Relaxed structures: InBiTe

In InBiTe, one Te atom in 8 was replaced by P, Br or Sb. All runs used one cell of 24 atoms, in which the atoms and the lattice relaxed.

InBiTe (Pnma), relaxed in r2SCAN:
{"group": "Pnma", "cell": {"a": 17.527, "b": 4.425, "c": 5.617}, "sites": [["Bi", "4c", 0.0353, 0.25, 0.1522], ["In", "4c", 0.17, 0.25, 0.8511], ["Te", "4c", 0.1759, 0.75, 0.5219]]}

InBiTe (Pnma), relaxed in PBEsol:
{"group": "Pnma", "cell": {"a": 17.273, "b": 4.44, "c": 5.258}, "sites": [["Bi", "4c", 0.0348, 0.25, 0.1643], ["In", "4c", 0.1692, 0.25, 0.8377], ["Te", "4c", 0.1722, 0.75, 0.4888]]}

P substituting for Te in InBiTe (Pnma), 1 in 8, relaxed in r2SCAN:
24
Lattice="0.0234 4.4102 5.5817 0.0234 -4.4102 5.5817 17.2154 0 0.0776" pbc="T T T"
In 5.651 -0.874 1.671
Bi 9.196 1.103 2.112
Te 3.023 -1.14 2.839
Te 14.229 1.103 2.884
Bi 7.799 -1.139 3.627
In 11.522 1.103 3.831
In 2.975 1.103 4.616
In 3.249 -3.308 4.773
Bi 16.658 -1.117 4.846
Bi 16.658 3.322 4.846
P 5.654 -3.308 5.613
Te 5.636 1.103 5.626
Te 11.614 -1.119 5.666
Te 11.614 3.324 5.666
Bi 0.792 -3.308 6.392
Bi 0.703 1.103 6.422
In 14.336 -1.121 6.588
In 14.336 3.326 6.588
In 5.674 -1.331 7.253
Bi 9.211 1.103 7.607
Te 3.046 -1.065 8.421
Te 14.231 1.103 8.428
Bi 7.822 -1.066 9.209
In 11.517 1.103 9.37

P substituting for Te in InBiTe (Pnma), 1 in 8, relaxed in PBEsol (doubtful: it relaxed to a cell whose proportions differ from the given one's by over 8%):
24
Lattice="0.0156 4.3926 5.1242 0.0156 -4.3926 5.1242 17.2785 0 0.0467" pbc="T T T"
In 5.71 -0.858 1.556
Bi 9.153 1.098 1.795
Te 3.006 -1.138 2.5
Te 14.283 1.098 2.745
Bi 7.897 -1.149 3.449
In 11.51 1.098 3.459
Bi 16.767 -1.109 4.3
In 2.934 1.098 4.273
Bi 16.767 3.305 4.3
In 3.241 -3.294 4.424
P 5.71 -3.294 5.027
Te 5.649 1.098 5.08
Te 11.641 -1.114 5.295
Te 11.641 3.31 5.295
Bi 0.739 -3.294 5.961
In 14.417 -1.118 5.993
Bi 0.624 1.098 6.009
In 14.417 3.315 5.993
In 5.725 -1.339 6.68
Bi 9.169 1.098 6.833
Te 3.022 -1.058 7.624
Te 14.281 1.098 7.826
In 11.502 1.098 8.549
Bi 7.913 -1.047 8.573

Br substituting for Te in InBiTe (Pnma), 1 in 8, relaxed in r2SCAN:
24
Lattice="-0.0197 4.4397 5.2206 -0.0197 -4.4397 5.2206 18.0905 0 -0.0587" pbc="T T T"
Bi 9.655 1.11 1.673
In 6.012 -1.203 2.061
Te 14.875 1.11 2.445
Te 3.212 -1.05 2.69
In 12.119 1.11 3.245
Bi 8.575 -1.118 3.468
In 2.826 -3.33 4.345
Bi 17.474 -1.098 4.271
Bi 17.474 3.317 4.271
In 3.078 1.11 4.728
Te 12.207 -1.133 5.045
Te 12.207 3.353 5.045
Te 5.931 1.11 5.305
Br 5.595 -3.33 5.453
In 14.984 -1.111 5.8
In 14.984 3.331 5.8
Bi 0.518 -3.33 6.097
Bi 0.479 1.11 6.125
Bi 9.583 1.11 6.862
In 5.992 -1.017 7.281
Te 14.947 1.11 7.655
Te 3.193 -1.169 7.911
In 12.139 1.11 8.324
Bi 8.556 -1.102 8.689

Br substituting for Te in InBiTe (Pnma), 1 in 8, relaxed in PBEsol (doubtful: it relaxed to a cell whose proportions differ from the given one's by over 8%):
24
Lattice="-0.0226 4.4434 4.8073 -0.0226 -4.4434 4.8073 18.007 0 -0.0644" pbc="T T T"
Bi 9.542 1.111 1.455
In 6.011 -1.204 1.847
Te 3.181 -1.061 2.262
Te 14.863 1.111 2.418
In 12.041 1.111 2.961
Bi 8.531 -1.117 3.292
Bi 17.411 -1.115 3.858
Bi 17.411 3.337 3.858
In 2.795 -3.333 3.985
In 3.038 1.111 4.232
Te 5.887 1.111 4.674
Te 12.107 -1.115 4.823
Te 12.107 3.337 4.823
Br 5.663 -3.333 4.85
In 14.927 -1.101 5.369
In 14.927 3.322 5.369
Bi 0.475 -3.333 5.749
Bi 0.522 1.111 5.699
Bi 9.541 1.111 6.264
In 5.989 -1.018 6.654
Te 3.159 -1.16 7.07
Te 14.861 1.111 7.241
In 12.042 1.111 7.753
Bi 8.509 -1.105 8.099

Sb substituting for Te in InBiTe (Pnma), 1 in 8, spin-polarized, relaxed in r2SCAN:
24
Lattice="0.0481 4.4406 5.6222 0.0481 -4.4406 5.6222 17.2866 0 0.1552" pbc="T T T"
In 5.721 -1.031 1.835
Bi 9.243 1.11 2.21
Te 3.03 -1.111 2.851
Te 14.273 1.11 2.93
Bi 7.917 -1.205 3.745
In 11.578 1.11 3.92
In 3.12 -3.33 4.717
In 3.001 1.11 4.683
Bi 16.73 -1.117 4.933
Bi 16.73 3.337 4.933
Sb 5.816 -3.33 5.599
Te 11.688 -1.135 5.743
Te 5.682 1.11 5.7
Te 11.688 3.356 5.743
Bi 0.74 -3.33 6.431
Bi 0.692 1.11 6.45
In 14.409 -1.126 6.683
In 14.409 3.346 6.683
In 5.769 -1.189 7.457
Bi 9.344 1.11 7.703
Te 3.079 -1.109 8.473
Te 14.331 1.11 8.518
Bi 7.965 -1.016 9.367
In 11.636 1.11 9.486

Sb substituting for Te in InBiTe (Pnma), 1 in 8, spin-polarized, relaxed in PBEsol:
24
Lattice="0.0281 4.42 5.3144 0.0281 -4.42 5.3144 17.1144 0 0.0867" pbc="T T T"
In 5.674 -1.018 1.714
Bi 9.125 1.105 1.946
Te 2.938 -1.106 2.577
Te 14.178 1.105 2.845
Bi 7.887 -1.189 3.584
In 11.435 1.105 3.671
In 3.023 -3.315 4.439
In 2.93 1.105 4.41
Bi 16.565 -1.11 4.532
Bi 16.565 3.32 4.532
Sb 5.751 -3.315 5.163
Te 5.648 1.105 5.275
Te 11.512 -1.135 5.495
Te 11.512 3.345 5.495
Bi 0.677 -3.315 6.156
Bi 0.636 1.105 6.17
In 14.266 -1.124 6.285
In 14.266 3.334 6.285
In 5.702 -1.192 7.028
Bi 9.189 1.105 7.151
Te 2.966 -1.104 7.892
Te 14.212 1.105 8.117
Bi 7.916 -1.021 8.899
In 11.474 1.105 8.923
